Relaxed structures: NbMnPd14

In NbMnPd14, one Pd atom in 28 (site 1 of 5) was replaced by Ag or In. All runs used one cell of 32 atoms, in which the atoms and the lattice relaxed.

NbMnPd14 (P4/mmm), spin-polarized, relaxed in PBEsol:
{"group": "P4/mmm", "cell": {"a": 5.493, "c": 7.743}, "sites": [["Mn", "1c", 0.5, 0.5, 0], ["Nb", "1a", 0, 0, 0], ["Pd", "1b", 0, 0, 0.5], ["Pd", "1d", 0.5, 0.5, 0.5], ["Pd", "2e", 0, 0.5, 0.5], ["Pd", "2f", 0, 0.5, 0], ["Pd", "8r", 0.2497, 0.2497, 0.2445]]}

Ag substituting for Pd (site 1 of 5) in NbMnPd14 (P4/mmm), 1 in 28, spin-polarized, relaxed in PBEsol:
{"group": "I4/mmm", "cell": {"a": 7.779, "c": 15.503}, "sites": [["Ag", "2a", 0, 0, 0], ["Mn", "4d", 0, 0.5, 0.25], ["Nb", "4e", 0, 0, 0.2493], ["Pd", "2b", 0, 0, 0.5], ["Pd", "4c", 0, 0.5, 0], ["Pd", "8f", 0.25, 0.25, 0.25], ["Pd", "8h", 0.2482, 0.2482, 0.5], ["Pd", "16n", 0, 0.2496, 0.3721], ["Pd", "16n", 0, 0.2516, 0.1283]]}

In substituting for Pd (site 1 of 5) in NbMnPd14 (P4/mmm), 1 in 28, spin-polarized, relaxed in PBEsol:
{"group": "I4/mmm", "cell": {"a": 7.792, "c": 15.526}, "sites": [["In", "2a", 0, 0, 0], ["Mn", "4d", 0, 0.5, 0.25], ["Nb", "4e", 0, 0, 0.2505], ["Pd", "2b", 0, 0, 0.5], ["Pd", "4c", 0, 0.5, 0], ["Pd", "8f", 0.25, 0.25, 0.25], ["Pd", "8h", 0.2489, 0.2489, 0.5], ["Pd", "16n", 0, 0.2492, 0.3723], ["Pd", "16n", 0, 0.2521, 0.1286]]}
